Relaxed structures: TaNb3Ni8

Biaxial strain was applied to TaNb3Ni8 in the (10-10) plane. Positive strain is tensile. The atoms and the rest of the lattice relaxed, so that the only stress is the imposed one.

TaNb3Ni8 (P3m1), relaxed in r2SCAN (VASP):
{"group": "P3m1", "cell": {"a": 4.76, "c": 7.743}, "sites": [["Nb", "1a", 0, 0, 0.9471], ["Nb", "1c", "2/3", "1/3", 0.0533], ["Nb", "1c", "2/3", "1/3", 0.4413], ["Ni", "1b", "1/3", "2/3", 0.4999], ["Ni", "1b", "1/3", "2/3", 0.9999], ["Ni", "3d", 0.1647, 0.3295, 0.2515], ["Ni", "3d", 0.5018, 0.0036, 0.7485], ["Ta", "1a", 0, 0, 0.5588]]}

TaNb3Ni8 (P3m1), relaxed in PBEsol (VASP):
{"group": "P3m1", "cell": {"a": 4.737, "c": 7.701}, "sites": [["Nb", "1a", 0, 0, 0.9467], ["Nb", "1c", "2/3", "1/3", 0.0538], ["Nb", "1c", "2/3", "1/3", 0.4414], ["Ni", "1b", "1/3", "2/3", 0.5], ["Ni", "1b", "1/3", "2/3", 0.9998], ["Ni", "3d", 0.1646, 0.3292, 0.2512], ["Ni", "3d", 0.502, 0.0039, 0.7487], ["Ta", "1a", 0, 0, 0.5585]]}

TaNb3Ni8 (P3m1), -0.5% biaxial strain in the (10-10) plane, relaxed in r2SCAN (VASP):
{"group": "Cm", "cell": {"a": 8.28, "b": 4.736, "c": 7.705, "beta": 90.0}, "sites": [["Nb", "2a", 0.167, 0.5, 0.0536], ["Nb", "2a", 0.1671, 0.5, 0.4412], ["Nb", "2a", 0.4996, 0.5, 0.9468], ["Ni", "2a", 0.0014, 0.5, 0.7486], ["Ni", "2a", 0.1652, 0, 0.2514], ["Ni", "2a", 0.3333, 0, 0.9999], ["Ni", "2a", 0.3334, 0, 0.5], ["Ni", "4b", 0.2482, 0.2526, 0.7485], ["Ni", "4b", 0.4185, 0.2527, 0.2514], ["Ta", "2a", 0.4995, 0.5, 0.5588]]}

TaNb3Ni8 (P3m1), -0.5% biaxial strain in the (10-10) plane, relaxed in PBEsol (VASP):
{"group": "Cm", "cell": {"a": 8.24, "b": 4.713, "c": 7.663, "beta": 90.01}, "sites": [["Nb", "2a", 0.167, 0.5, 0.0541], ["Nb", "2a", 0.1671, 0.5, 0.4413], ["Nb", "2a", 0.4996, 0.5, 0.9464], ["Ni", "2a", 0.0015, 0.5, 0.7488], ["Ni", "2a", 0.165, 0, 0.2511], ["Ni", "2a", 0.3333, 0, 0.9999], ["Ni", "2a", 0.3333, 0, 0.5], ["Ni", "4b", 0.2482, 0.2528, 0.7488], ["Ni", "4b", 0.4185, 0.2529, 0.2511], ["Ta", "2a", 0.4996, 0.5, 0.5585]]}

TaNb3Ni8 (P3m1), +0.5% biaxial strain in the (10-10) plane, relaxed in r2SCAN (VASP):
{"group": "Cm", "cell": {"a": 8.208, "b": 4.783, "c": 7.782, "beta": 90.0}, "sites": [["Nb", "2a", 0.0004, 0, 0.0526], ["Nb", "2a", 0.1662, 0.5, 0.5587], ["Nb", "2a", 0.1663, 0.5, 0.9471], ["Ni", "2a", 0.0023, 0.5, 0.2516], ["Ni", "2a", 0.1642, 0, 0.7484], ["Ni", "2a", 0.3333, 0, 0.5001], ["Ni", "2a", 0.3333, 0, 0.0001], ["Ni", "4b", 0.25, 0.2529, 0.2516], ["Ni", "4b", 0.4168, 0.2531, 0.7485], ["Ta", "2a", 0.0004, 0, 0.4412]]}

TaNb3Ni8 (P3m1), +0.5% biaxial strain in the (10-10) plane, relaxed in PBEsol (VASP):
{"group": "Cm", "cell": {"a": 8.17, "b": 4.761, "c": 7.74, "beta": 90.01}, "sites": [["Nb", "2a", 0.3337, 0, 0.0535], ["Nb", "2a", 0.3337, 0, 0.4415], ["Nb", "2a", 0.4997, 0.5, 0.947], ["Ni", "2a", 0.1667, 0.5, 0.9998], ["Ni", "2a", 0.1667, 0.5, 0.5], ["Ni", "2a", 0.3358, 0.5, 0.2513], ["Ni", "2a", 0.4976, 0, 0.7487], ["Ni", "4b", 0.0831, 0.2468, 0.2512], ["Ni", "4b", 0.2501, 0.2469, 0.7487], ["Ta", "2a", 0.4996, 0.5, 0.5585]]}

TaNb3Ni8 (P3m1), +1% biaxial strain in the (10-10) plane, relaxed in r2SCAN (VASP):
{"group": "Cm", "cell": {"a": 8.174, "b": 4.807, "c": 7.821, "beta": 90.01}, "sites": [["Nb", "2a", 0.0007, 0, 0.0523], ["Nb", "2a", 0.1658, 0.5, 0.5586], ["Nb", "2a", 0.166, 0.5, 0.9475], ["Ni", "2a", 0.0028, 0.5, 0.2517], ["Ni", "2a", 0.1638, 0, 0.7483], ["Ni", "2a", 0.3333, 0, 0.5001], ["Ni", "2a", 0.3334, 0, 0.0001], ["Ni", "4b", 0.2508, 0.253, 0.2517], ["Ni", "4b", 0.4159, 0.2532, 0.7484], ["Ta", "2a", 0.0008, 0, 0.4412]]}

TaNb3Ni8 (P3m1), +1% biaxial strain in the (10-10) plane, relaxed in PBEsol (VASP):
{"group": "Cm", "cell": {"a": 8.137, "b": 4.785, "c": 7.778, "beta": 90.01}, "sites": [["Nb", "2a", 0.334, 0, 0.0531], ["Nb", "2a", 0.3341, 0, 0.4416], ["Nb", "2a", 0.4993, 0.5, 0.9474], ["Ni", "2a", 0.1667, 0.5, 0.9998], ["Ni", "2a", 0.1667, 0.5, 0.4999], ["Ni", "2a", 0.3363, 0.5, 0.2514], ["Ni", "2a", 0.4972, 0, 0.7486], ["Ni", "4b", 0.084, 0.2466, 0.2513], ["Ni", "4b", 0.2493, 0.2468, 0.7486], ["Ta", "2a", 0.4992, 0.5, 0.5585]]}

TaNb3Ni8 (P3m1), +1% biaxial strain in the (10-10) plane, other dimensions held, relaxed in r2SCAN (VASP):
{"group": "Cm", "cell": {"a": 8.244, "b": 4.807, "c": 7.821, "beta": 90.0}, "sites": [["Nb", "2a", 0.0004, 0, 0.052], ["Nb", "2a", 0.1662, 0.5, 0.5582], ["Nb", "2a", 0.1663, 0.5, 0.9478], ["Ni", "2a", 0.0023, 0.5, 0.2517], ["Ni", "2a", 0.1642, 0, 0.7483], ["Ni", "2a", 0.3333, 0, 0.5001], ["Ni", "2a", 0.3333, 0, 0.0001], ["Ni", "4b", 0.25, 0.2529, 0.2517], ["Ni", "4b", 0.4167, 0.2531, 0.7484], ["Ta", "2a", 0.0005, 0, 0.4416]]}

TaNb3Ni8 (P3m1), +1% biaxial strain in the (10-10) plane, other dimensions held, relaxed in PBEsol (VASP):
{"group": "Cm", "cell": {"a": 8.205, "b": 4.785, "c": 7.778, "beta": 90.0}, "sites": [["Nb", "2a", 0.3337, 0, 0.0528], ["Nb", "2a", 0.3338, 0, 0.4419], ["Nb", "2a", 0.4996, 0.5, 0.9476], ["Ni", "2a", 0.1667, 0.5, 0.9998], ["Ni", "2a", 0.1667, 0.5, 0.5], ["Ni", "2a", 0.3359, 0.5, 0.2514], ["Ni", "2a", 0.4976, 0, 0.7486], ["Ni", "4b", 0.0833, 0.2467, 0.2513], ["Ni", "4b", 0.25, 0.2469, 0.7486], ["Ta", "2a", 0.4996, 0.5, 0.5581]]}
